Tetragonal VFe5Al4 from first principles

This crystal was built from CrFe5Al4 (P4/mmm) by replacing Cr by V.

The geometry is from PBEsol (VASP, 500 eV cutoff) under symmetry constraints. Values from the machine-learned potential SevenNet-l3i5 follow a separate relaxation.

Computing times, on virtual CPUs of a shared AMD EPYC server
Method | k-points | One run
PBEsol (VASP) | 12×12×3 | not given
r2SCAN (our DFT code) | 12×12×3 | 3.9 min on 2 CPUs
SevenNet-l3i5 | n/a | under 1 s on 1 CPU
PBEsol+DMFT (w2dynamics) | 14×14×4 | not given
One run is the wall time to compute the 10-atom cell from scratch, at fixed geometry with those k-points, plus any analysis of its bands, orbitals and charges, which differs between methods. DMFT's k-points and times are for primitive cells, which can have fewer atoms, and one run covers its bands and all the iterations of its loop.

The anisotropy is the energy with the spins across an axis, as a mean over such directions, less that with them along it. Here that axis is the crystal's main axis of symmetry. It is the spin-orbit part alone, with no dipolar or shape energy, for a perfectly ordered crystal at 0 K, from the magnetic force theorem on a finer k-mesh than the one listed (in the first method, 23×23×5). In tests on 17 metals, PBEsol gave the measured sign for 16, but came within a factor of two for only 10. The spins were started parallel, and another order may lie lower.

The crystal is tetragonal (P4/mmm). Its primitive cell in JSON:
{"lattice_angstrom": [[0.0, 2.8353, 0.0], [0.0, 0.0, 2.8353], [14.2194, 0.0, 0.0]], "species": ["Al", "Al", "Al", "Al", "V", "Fe", "Fe", "Fe", "Fe", "Fe"], "fractional": [[0.0, 0.0, 0.1997], [0.0, 0.0, 0.8003], [0.0, 0.0, 0.3997], [0.0, 0.0, 0.6003], [0.0, 0.0, 0.0], [0.5, 0.5, 0.5], [0.5, 0.5, 0.0947], [0.5, 0.5, 0.9053], [0.5, 0.5, 0.2992], [0.5, 0.5, 0.7008]]}

Property | Method and value
Formation energy (eV/atom) | PBEsol gives −0.392, SevenNet-l3i5 gives −0.402
Spin moment per atom (μB) | PBEsol gives 0.19
Volume per atom (Å³) | PBEsol gives 11.43, SevenNet-l3i5 gives 11.77
Magnetocrystalline anisotropy (positive for an easy axis), in meV/atom | PBEsol gives −0.010

It has no band gap in PBEsol, and the states at the Fermi level are mainly Fe d. r2SCAN in our DFT code disagrees on the formation energy, giving −0.161 eV/atom. The hybrid HSE06 in our DFT code has no result, as its electronic state failed the program's own checks. Dynamical mean-field theory (PBEsol+DMFT in w2dynamics; U = 6.6 eV and J = 0.82 eV on Fe d; U = 4.9 eV and J = 0.64 eV on V d) describes the paramagnet at 600 K. Such results depend on U and J. The paramagnet is a Fermi liquid. It has a mass enhancement of 1.7 and no large unscreened d moment.

At 0 K, PBEsol in our DFT code finds no imaginary vibration at the zone centre.